Relaxed structures: YRh3B2

In YRh3B2, every Rh atom was replaced by Ni, Cu or Au. Each began in the structure of YRh3B2, and the atoms and the lattice relaxed within its symmetry.

YRh3B2 (P6/mmm), relaxed in r2SCAN (VASP):
{"group": "P6/mmm", "cell": {"a": 5.392, "c": 3.124}, "sites": [["B", "2c", "1/3", "2/3", 0], ["Rh", "3g", 0, 0.5, 0.5], ["Y", "1a", 0, 0, 0]]}

YRh3B2 (P6/mmm), relaxed in PBEsol (VASP):
{"group": "P6/mmm", "cell": {"a": 5.351, "c": 3.112}, "sites": [["B", "2c", "1/3", "2/3", 0], ["Rh", "3g", 0, 0.5, 0.5], ["Y", "1a", 0, 0, 0]]}

YRh3B2 (P6/mmm), relaxed in HSE06 (VASP):
{"group": "P6/mmm", "cell": {"a": 5.419, "c": 3.043}, "sites": [["B", "2c", "1/3", "2/3", 0], ["Rh", "3g", 0, 0.5, 0.5], ["Y", "1a", 0, 0, 0]]}

YRh3B2 (P6/mmm), relaxed in vdW-DF2 (SIESTA):
{"group": "P6/mmm", "cell": {"a": 5.532, "c": 3.241}, "sites": [["B", "2c", "1/3", "2/3", 0], ["Rh", "3g", 0, 0.5, 0.5], ["Y", "1a", 0, 0, 0]]}

YNi3B2 (P6/mmm), unstable to distortion according to a learned potential, relaxed in PBEsol (VASP):
{"group": "P6/mmm", "cell": {"a": 4.913, "c": 3.118}, "sites": [["B", "2c", "1/3", "2/3", 0], ["Ni", "3g", 0, 0.5, 0.5], ["Y", "1a", 0, 0, 0]]}

YNi3B2 (P6/mmm), unstable to distortion according to a learned potential, relaxed in HSE06 (VASP):
{"group": "P6/mmm", "cell": {"a": 4.959, "c": 3.09}, "sites": [["B", "2c", "1/3", "2/3", 0], ["Ni", "3g", 0, 0.5, 0.5], ["Y", "1a", 0, 0, 0]]}

YNi3B2 (P6/mmm), unstable to distortion according to a learned potential, relaxed in vdW-DF2 (SIESTA):
{"group": "P6/mmm", "cell": {"a": 5.093, "c": 3.205}, "sites": [["B", "2c", "1/3", "2/3", 0], ["Ni", "3g", 0, 0.5, 0.5], ["Y", "1a", 0, 0, 0]]}

YCu3B2 (P6/mmm), unstable to distortion according to a learned potential, relaxed in PBEsol (VASP):
{"group": "P6/mmm", "cell": {"a": 5.02, "c": 3.22}, "sites": [["B", "2c", "1/3", "2/3", 0], ["Cu", "3g", 0, 0.5, 0.5], ["Y", "1a", 0, 0, 0]]}

YCu3B2 (P6/mmm), unstable to distortion according to a learned potential, relaxed in HSE06 (VASP):
{"group": "P6/mmm", "cell": {"a": 5.071, "c": 3.247}, "sites": [["B", "2c", "1/3", "2/3", 0], ["Cu", "3g", 0, 0.5, 0.5], ["Y", "1a", 0, 0, 0]]}

YCu3B2 (P6/mmm), unstable to distortion according to a learned potential, relaxed in vdW-DF2 (SIESTA):
{"group": "P6/mmm", "cell": {"a": 5.207, "c": 3.33}, "sites": [["B", "2c", "1/3", "2/3", 0], ["Cu", "3g", 0, 0.5, 0.5], ["Y", "1a", 0, 0, 0]]}

YAu3B2 (P6/mmm), unstable to distortion according to a learned potential, relaxed in PBEsol (VASP):
{"group": "P6/mmm", "cell": {"a": 5.696, "c": 3.23}, "sites": [["Au", "3g", 0, 0.5, 0.5], ["B", "2c", "1/3", "2/3", 0], ["Y", "1a", 0, 0, 0]]}

YAu3B2 (P6/mmm), unstable to distortion according to a learned potential, relaxed in HSE06 (VASP):
{"group": "P6/mmm", "cell": {"a": 5.671, "c": 3.321}, "sites": [["Au", "3g", 0, 0.5, 0.5], ["B", "2c", "1/3", "2/3", 0], ["Y", "1a", 0, 0, 0]]}

YAu3B2 (P6/mmm), unstable to distortion according to a learned potential, relaxed in vdW-DF2 (SIESTA):
{"group": "P6/mmm", "cell": {"a": 6.038, "c": 3.297}, "sites": [["Au", "3g", 0, 0.5, 0.5], ["B", "2c", "1/3", "2/3", 0], ["Y", "1a", 0, 0, 0]]}

YNi3B2 (P6/mmm), held on the lattice of YRh3B2, spin-polarized, relaxed in r2SCAN (VASP):
{"group": "P6/mmm", "cell": {"a": 5.392, "c": 3.123}, "sites": [["B", "2c", "1/3", "2/3", 0], ["Ni", "3g", 0, 0.5, 0.5], ["Y", "1a", 0, 0, 0]]}

YNi3B2 (P6/mmm), held on the lattice of YRh3B2, spin-polarized, relaxed in PBEsol (VASP):
{"group": "P6/mmm", "cell": {"a": 5.351, "c": 3.112}, "sites": [["B", "2c", "1/3", "2/3", 0], ["Ni", "3g", 0, 0.5, 0.5], ["Y", "1a", 0, 0, 0]]}

YNi3B2 (P6/mmm), held on the lattice of YRh3B2, spin-polarized, relaxed in HSE06 (VASP):
{"group": "P6/mmm", "cell": {"a": 5.419, "c": 3.043}, "sites": [["B", "2c", "1/3", "2/3", 0], ["Ni", "3g", 0, 0.5, 0.5], ["Y", "1a", 0, 0, 0]]}

YNi3B2 (P6/mmm), held on the lattice of YRh3B2, spin-polarized, relaxed in vdW-DF2 (SIESTA):
{"group": "P6/mmm", "cell": {"a": 5.532, "c": 3.241}, "sites": [["B", "2c", "1/3", "2/3", 0], ["Ni", "3g", 0, 0.5, 0.5], ["Y", "1a", 0, 0, 0]]}
